Monoclinic PtGe3SSe3 from first principles

PtGe3SSe3 was derived from SnGe3SSe3 (Cm; itself made from GeSe by substitution) by replacing Sn by Pt.

How was it computed?
The geometry is from PBEsol (our DFT code, 420 eV cutoff) under symmetry constraints. Values from the machine-learned potential PET-OMat-S and r2SCAN (our DFT code) follow a separate relaxation.

Computing times, on virtual CPUs of a shared AMD EPYC server
Method | k-points | One run
PBEsol (our DFT code) | 7×7×4 | 79 s on 1 CPU
r2SCAN (our DFT code) | 7×7×4 | 76 s on 1 CPU
TPSSh (VASP) | 4×4×2 | not given
HSE06 (our DFT code) | 4×4×2 | 69 s on 1 CPU
PET-OMat-S | n/a | under 1 s on 1 CPU
One run is the wall time to compute the 8-atom cell from scratch, at fixed geometry with those k-points, plus any analysis of its bands, orbitals and charges, which differs between methods.

An atom moved by 1.1 Å as the cell relaxed, so its bonds may not be those that it was built with. The cell's proportions changed by 45% as it relaxed. Spin-orbit coupling is left out of the properties listed below, though the crystal holds Pt. The formation energy's elemental references include the S8 molecule.

Where are the atoms?
{"space_group": "Cm (No. 8)", "abc_angstrom": [14.229, 3.701, 6.841], "angles": [90, 101.25, 90], "sites": [["S", "2a", 0.6038, 0, 0.1904], ["Ge", "2a", 0.0039, 0, 0.0168], ["Ge", "2a", 0.4972, 0, 0.4563], ["Ge", "2a", 0.2298, 0, 0.4061], ["Se", "2a", 0.1387, 0, 0.699], ["Se", "2a", 0.892, 0, 0.2674], ["Se", "2a", 0.3767, 0, 0.7538], ["Pt", "2a", 0.7579, 0, 0.7102]]}

What is known of its stability?
At 0 K, PBEsol finds no imaginary vibration at the zone centre.

What does the calculation predict?
Property | Method and value
Band gap (eV) | PBEsol gives 0.00, r2SCAN gives 0.32
Formation energy (eV/atom) | PBEsol gives −0.213, PET-OMat-S gives −0.210, r2SCAN gives −0.184
Volume per atom (Å³) | PBEsol gives 22.08, PET-OMat-S gives 24.77, r2SCAN gives 24.80
Bulk modulus (GPa) | PBEsol gives 31, PET-OMat-S gives 14, r2SCAN gives 18

It has no band gap in PBEsol. LMBJ in the program VASP has no result, as it failed a test of convergence.